Relaxed structures: Pb2SSe

Films of Pb2SSe with (11-20) faces were cut to different thicknesses. Each has the bulk's composition, and bare surfaces. Indices refer to the conventional cell of the ordered crystal (R-3m). On the cubic axes of the simpler crystal in which S and Se aren't told apart, (11-20) is of the type {110}. The in-plane lattice was held at the bulk's, and all atoms relaxed.

The (11-20) surface of Pb2SSe (R-3m), 4.2 Å film, relaxed in PBEsol (VASP):
8
Lattice="7.3503 0.0001 0 -2.4515 6.9315 0 0 0 15.1224" pbc="T T F"
Pb 1.275 1.682 6.57
Pb 3.624 5.249 6.57
Se -1.226 3.466 6.679
S 3.675 0 6.908
S 2.449 3.466 8.215
Se 0 0 8.443
Pb 4.85 1.784 8.553
Pb 0.049 5.148 8.553

The (11-20) surface of Pb2SSe (R-3m), 6.4 Å film, relaxed in PBEsol (VASP):
12
Lattice="7.3503 0.0001 0 -2.4515 6.9315 0 0 0 17.2449" pbc="T T F"
Se -1.226 3.466 6.522
Pb 1.345 1.737 6.633
Pb 3.554 5.194 6.633
S 3.675 0 6.697
Se 0 0 8.622
Pb 4.893 1.762 8.622
S 2.449 3.466 8.622
Pb 0.006 5.17 8.622
S 3.675 0 10.548
Pb 1.345 1.737 10.612
Pb 3.554 5.194 10.612
Se -1.226 3.466 10.723

The (11-20) surface of Pb2SSe (R-3m), 8.5 Å film, relaxed in PBEsol (VASP):
16
Lattice="7.3503 0.0001 0 -2.4515 6.9315 0 0 0 19.3673" pbc="T T F"
Pb 1.31 1.733 6.536
Pb 3.589 5.199 6.536
Se -1.226 3.466 6.553
S 3.675 0 6.716
S 2.449 3.466 8.306
Se 0 0 8.371
Pb 4.856 1.755 8.453
Pb 0.042 5.177 8.453
Pb 1.268 1.711 10.915
Pb 3.631 5.221 10.915
Se -1.226 3.466 10.996
S 3.675 0 11.062
S 2.449 3.466 12.652
Se 0 0 12.815
Pb 4.814 1.733 12.831
Pb 0.084 5.199 12.831
